Hexagonal InGaBiI from first principles

InGaBiI was derived from InGaBiCl (P63mc; itself made from GaSe by substitution) by replacing Cl by I.

How was it computed?
The geometry is from PBE+D3(BJ) (GPAW, 600 eV cutoff) under symmetry constraints.

Computing times, on virtual CPUs of a shared server
Method | k-points | One run
PBE+D3(BJ) (GPAW) | 9×9×3 | 3.1 min on 2 CPUs
r2SCAN+D3(BJ) (VASP) | 9×9×3 | not given
One run is the wall time to compute the 8-atom cell from scratch, at fixed geometry with those k-points, plus any analysis of its bands, orbitals and charges, which differs between methods.

The density of states is a broadened average over interpolated bands, and can be 20% or more from the value at the Fermi level itself. The orbitals' densities at the program's own Fermi level add up to more than the PBE+D3(BJ) density of states. Two such values in three are over 10% too low, and some by half. The formation energy's elemental references include the I2 molecule.

Where are the atoms?
The crystal is hexagonal (P63mc). Its primitive cell in fractional coordinates:
a, b, c = 5.076, 5.076, 12.878 Å; α, β, γ = 90°, 90°, 120°
I 0.6667 0.3333 0.3768
I 0.3333 0.6667 0.8768
Ga 0.6667 0.3333 0.8729
Ga 0.3333 0.6667 0.3729
In 0.3333 0.6667 0.157
In 0.6667 0.3333 0.657
Bi 0.3333 0.6667 0.5933
Bi 0.6667 0.3333 0.0933

What does the calculation predict?
Formation energy (eV/atom): PBE+D3(BJ) gives −0.128
Volume per atom (Å³): PBE+D3(BJ) gives 35.92
Density of states at E_F (states/eV per atom): PBE+D3(BJ) gives 0.08

It has no band gap in PBE+D3(BJ), and the states at the Fermi level are mainly Bi p and I p.